Crystal record: Ti2V2Si3Hf (Pm)

Ti2V2Si3Hf was modelled from Ti2V2Si3Ge (Pm; itself made from TiSi by substitution) by replacing Ge by Hf.

The geometry is from PBE (VASP, 500 eV cutoff) under symmetry constraints. Single-point runs followed with r2SCAN (VASP).

Computing times, on virtual CPUs of a shared server
Method | k-points | One run
PBE (VASP) | 8×11×6 | 2 min on 6 CPUs
r2SCAN (VASP) | 8×11×6 | 6.5 min on 8 CPUs
One run is the wall time to compute the 8-atom cell from scratch, at fixed geometry with those k-points, plus any analysis of its bands, orbitals and charges, which differs between methods.

An atom moved by 0.9 Å as the cell relaxed, so its bonds may not be those that it was built with. The cell's proportions changed by 46% as it relaxed. A machine-learned potential finds that this structure, once disturbed, distorts and gains at least 41 meV per atom. The density of states is a broadened average over interpolated bands, and can be 20% or more from the value at the Fermi level itself.

Property | PBE | r2SCAN
Formation energy (eV/atom) | −0.382 | n/a
Volume per atom (Å³) | 14.98 | n/a
Density of states at E_F (states/eV per atom) | 0.81 | 0.70

It has no band gap in PBE, and the states at the Fermi level are mainly V d and Ti d. The machine-learned potential PET-OMat-S has no result, as it relaxes the crystal to another structure.

data_Ti2V2Si3Hf
_symmetry_space_group_name_H-M 'Pm'
_symmetry_Int_Tables_number 6
_cell_length_a 5.192
_cell_length_b 4.351
_cell_length_c 5.316
_cell_angle_alpha 90
_cell_angle_beta 93.78
_cell_angle_gamma 90
loop_
_atom_site_label
_atom_site_fract_x
_atom_site_fract_y
_atom_site_fract_z
Si1 0.7097 0 0.2821
Si2 0.082 0 0.6612
Si3 0.2943 0.5 0.8702
Ti1 0.4195 0.5 0.423
Ti2 0.1974 0 0.1674
V1 0.5753 0 0.7289
V2 0.9145 0.5 0.4853
Hf1 0.8073 0.5 0.9759